Relaxed structures: YInSe3

One point defect at a time was put into YInSe3: Se vacancy (next to 1 In); In vacancy; H interstitial. The perfect cell has 35 atoms. Its lattice was held, and the atoms relaxed.

A neutral Se vacancy (next to 1 In) in YInSe3 (P3m1), 35-atom cell, relaxed in r2SCAN+D3(BJ):
{"group": "P3", "cell": {"a": 10.966, "c": 9.668}, "sites": [["In", "1b", "1/3", "2/3", 0.6767], ["In", "3d", 0.0546, 0.2425, 0.5603], ["In", "3d", 0.4716, 0.3807, 0.5597], ["Se", "1a", 0, 0, 0.45], ["Se", "1c", "2/3", "1/3", 0.1441], ["Se", "3d", 0.0485, 0.239, 0.8253], ["Se", "3d", 0.1007, 0.4804, 0.1361], ["Se", "3d", 0.1608, 0.7089, 0.4758], ["Se", "3d", 0.238, 0.1876, 0.1483], ["Se", "3d", 0.4276, 0.1418, 0.4504], ["Se", "3d", 0.4754, 0.3807, 0.8247], ["Y", "1a", 0, 0, 0.9982], ["Y", "3d", 0.1336, 0.7164, 0.0027], ["Y", "3d", 0.43, 0.1418, 0.9978]]}

A neutral Se vacancy (next to 1 In) in YInSe3 (P3m1), 35-atom cell, relaxed in rVV10:
{"group": "P3", "cell": {"a": 11.134, "c": 9.654}, "sites": [["In", "1a", 0, 0, 0.3193], ["In", "3d", 0.1381, 0.4239, 0.4445], ["In", "3d", 0.4236, 0.2782, 0.4439], ["Se", "1b", "1/3", "2/3", 0.8515], ["Se", "1c", "2/3", "1/3", 0.5587], ["Se", "3d", 0.0463, 0.8139, 0.8588], ["Se", "3d", 0.0942, 0.6192, 0.5586], ["Se", "3d", 0.1413, 0.4276, 0.1725], ["Se", "3d", 0.2125, 0.0415, 0.531], ["Se", "3d", 0.4268, 0.2839, 0.172], ["Se", "3d", 0.4807, 0.0958, 0.8463], ["Y", "1c", "2/3", "1/3", 0.0003], ["Y", "3d", 0.0968, 0.6223, 0.9997], ["Y", "3d", 0.2511, 0.05, 0.9919]]}

A neutral In vacancy in YInSe3 (P3m1), 35-atom cell, spin-polarized, relaxed in r2SCAN+D3(BJ):
{"group": "P3", "cell": {"a": 10.966, "c": 9.668}, "sites": [["In", "3d", 0.058, 0.2456, 0.5628], ["In", "3d", 0.4678, 0.3808, 0.5628], ["Se", "1a", 0, 0, 0.4575], ["Se", "1b", "1/3", "2/3", 0.8265], ["Se", "1c", "2/3", "1/3", 0.1516], ["Se", "3d", 0.0448, 0.2353, 0.8313], ["Se", "3d", 0.0951, 0.4758, 0.1486], ["Se", "3d", 0.1565, 0.7102, 0.4727], ["Se", "3d", 0.2386, 0.1954, 0.1493], ["Se", "3d", 0.4284, 0.1414, 0.4585], ["Se", "3d", 0.4783, 0.3811, 0.8308], ["Y", "1a", 0, 0, 0.0034], ["Y", "3d", 0.1469, 0.7133, 0.9948], ["Y", "3d", 0.4288, 0.1443, 0.0025]]}

A neutral In vacancy in YInSe3 (P3m1), 35-atom cell, spin-polarized, relaxed in rVV10:
{"group": "P3", "cell": {"a": 11.134, "c": 9.654}, "sites": [["In", "3d", 0.1356, 0.4196, 0.4409], ["In", "3d", 0.4205, 0.2749, 0.441], ["Se", "1a", 0, 0, 0.1744], ["Se", "1b", "1/3", "2/3", 0.8436], ["Se", "1c", "2/3", "1/3", 0.5519], ["Se", "3d", 0.0472, 0.8092, 0.8461], ["Se", "3d", 0.0943, 0.6186, 0.5512], ["Se", "3d", 0.1454, 0.4306, 0.1664], ["Se", "3d", 0.2144, 0.0422, 0.531], ["Se", "3d", 0.4314, 0.2884, 0.1659], ["Se", "3d", 0.4701, 0.0947, 0.8463], ["Y", "1c", "2/3", "1/3", 0.9926], ["Y", "3d", 0.095, 0.6174, 0.9936], ["Y", "3d", 0.2316, 0.0462, 0.003]]}

A neutral H interstitial in YInSe3 (P3m1), 35-atom cell, relaxed in r2SCAN+D3(BJ):
36
Lattice="0 0 -9.6685 -2.0725 -10.7688 0 -10.3623 -3.5896 0" pbc="T T T"
Y -10.374 -10.875 -9.568
Y -8.223 -7.115 -9.564
Se -8.201 -12.021 -8.097
Se -10.369 -8.385 -8.055
Se -6.15 -8.436 -8.101
Se -2.154 -8.426 -8.087
Se -4.173 -4.843 -8.118
Se -8.285 -4.691 -8.08
Se -2.041 -1.18 -8.114
H -10.867 -8.099 -6.685
In -8.272 -11.995 -5.526
In -6.2 -8.383 -5.524
In -2.025 -8.406 -5.506
In -8.252 -4.819 -5.504
In -4.113 -4.81 -5.548
In -2.053 -1.241 -5.538
Se -10.327 -10.646 -4.816
Se -8.399 -7.282 -4.822
Se -1.894 -3.711 -4.839
Se -6.188 -10.788 -4.456
Se -4.111 -7.202 -4.448
Se -10.351 -3.629 -4.441
Se -6.173 -3.617 -4.424
In -10.309 -8.417 -3.043
Se -4.139 -9.593 -1.551
Se -10.361 -13.123 -1.502
Se -10.331 -6.079 -1.495
Se -6.258 -6.029 -1.501
Se -1.98 -5.985 -1.498
Se -4.099 -2.415 -1.533
Se -8.381 -9.524 -1.393
Y -12.424 -14.338 -0.128
Y -6.171 -10.813 -0.115
Y -4.174 -7.212 -0.132
Y -6.201 -3.6 -0.15
Y -2.111 -3.59 -0.003

A neutral H interstitial in YInSe3 (P3m1), 35-atom cell, relaxed in rVV10:
36
Lattice="0 0 -9.6536 -2.1042 -10.9338 0 -10.5211 -3.6446 0" pbc="T T T"
Y -10.538 -11.049 -9.543
Y -8.347 -7.213 -9.535
Se -8.314 -12.226 -8.108
Se -6.236 -8.577 -8.1
Se -2.206 -8.557 -8.083
Se -10.54 -8.508 -8.066
Se -4.251 -4.912 -8.139
Se -8.399 -4.735 -8.087
Se -2.058 -1.201 -8.12
H -11.083 -8.198 -6.689
In -8.381 -12.199 -5.474
In -6.27 -8.521 -5.459
In -4.191 -4.89 -5.51
In -2.084 -1.241 -5.481
In -2.071 -8.549 -5.436
In -8.371 -4.874 -5.448
Se -10.482 -10.748 -4.925
Se -8.58 -7.428 -4.937
Se -1.903 -3.78 -4.849
Se -6.289 -10.957 -4.334
Se -4.173 -7.301 -4.325
Se -10.502 -3.691 -4.315
Se -6.266 -3.678 -4.301
In -10.432 -8.563 -3.063
Se -10.521 -13.302 -1.552
Se -4.203 -9.742 -1.593
Se -4.15 -2.454 -1.588
Se -10.479 -6.155 -1.505
Se -6.372 -6.134 -1.549
Se -2.02 -6.095 -1.509
Se -8.494 -9.677 -1.373
Y -4.251 -7.326 -0.153
Y -6.296 -3.654 -0.202
Y -12.609 -14.545 -0.147
Y -6.249 -10.993 -0.125
Y -2.143 -3.65 -0.033
